CrCo10Cu4Sn5 (R-3m)

The starting structure is that of CrMn4Co10Sn5 (R-3m), with Mn replaced by Cu.

Method
VASP relaxed the atoms and the lattice in PBE, with PBE PAW potentials (Cr_pv, Co, Cu, Sn_d), a 520 eV cutoff, Gaussian smearing of 0.1 eV and 7×7×7 k-points along the computed cell's own vectors. The spins are collinear and spin–orbit coupling is left out, so no moment has an orbital part. An atom's moment is the part within a sphere round it, so the atoms' moments needn't add up to the cell's. In a test, such moments on V to Ni lay typically 0.2 to 0.4 μB from measured ordered moments.

Computing times, on virtual CPUs of a shared server
Method | k-points | Work | Runs | Total CPU time
PBE (VASP) | 7×7×7 | 1 cell of 20 atoms, relaxed | 4 | 25 h
A total includes any relaxation, mostly from another method's geometry, and further runs for band edges, spin states, other properties or references, whose cells and meshes can differ.

The PBE formation energy is against the pure elements, each relaxed by the same method, and has no fitted corrections. In a test on known compounds, such values lay typically 0.05 eV per atom from measured enthalpies, and over 0.18 in one case of ten.

Structure
The crystal is trigonal, R-3m (No. 166, hexagonal axes), with a = 4.214 Å, c = 51.581 Å. These and the sites are of the conventional cell, and the computed one has 20 atoms.

Element | Site | Position | Spin moment in PBE (μB)
Cr | 3a | 0, 0, 0 | 2.28
Co | 6c | 0, 0, 0.0499 | 0.71
Co | 6c | 0, 0, 0.1502 | −0.33
Co | 6c | 0, 0, 0.4501 | −0.28
Co | 6c | 0, 0, 0.3497 | 0.82
Co | 6c | 0, 0, 0.2497 | 0.27
Cu | 6c | 0, 0, 0.4002 | −0.01
Cu | 6c | 0, 0, 0.2000 | 0.01
Sn | 6c | 0, 0, 0.2997 | −0.06
Sn | 3b | 0, 0, 1/2 | 0.03
Sn | 6c | 0, 0, 0.1003 | 0.00

Results
Property | Method and value
Net spin moment of the 20-atom cell | PBE gives 4.58 μB
Formation energy | PBE gives 0.076 eV/atom
Volume | PBE gives 13.22 Å³ per atom

In PBE the state given has antiparallel spins that don't cancel, and no gap or one of under 0.1 eV. Its spins started with sizes of 3 μB on Cr and 2.5 μB on Co. The crystal was first relaxed from a start with parallel spins, and two other patterns of signs were then tried at that geometry. Both ended with much the same moments as the first. An order that wasn't tried may lie lower. The relaxation kept the symmetry of the atoms and their starting spins. Any distortions of under 0.02 Å were then averaged out.

As the formation energy is positive, the crystal is unstable against its elements in this method.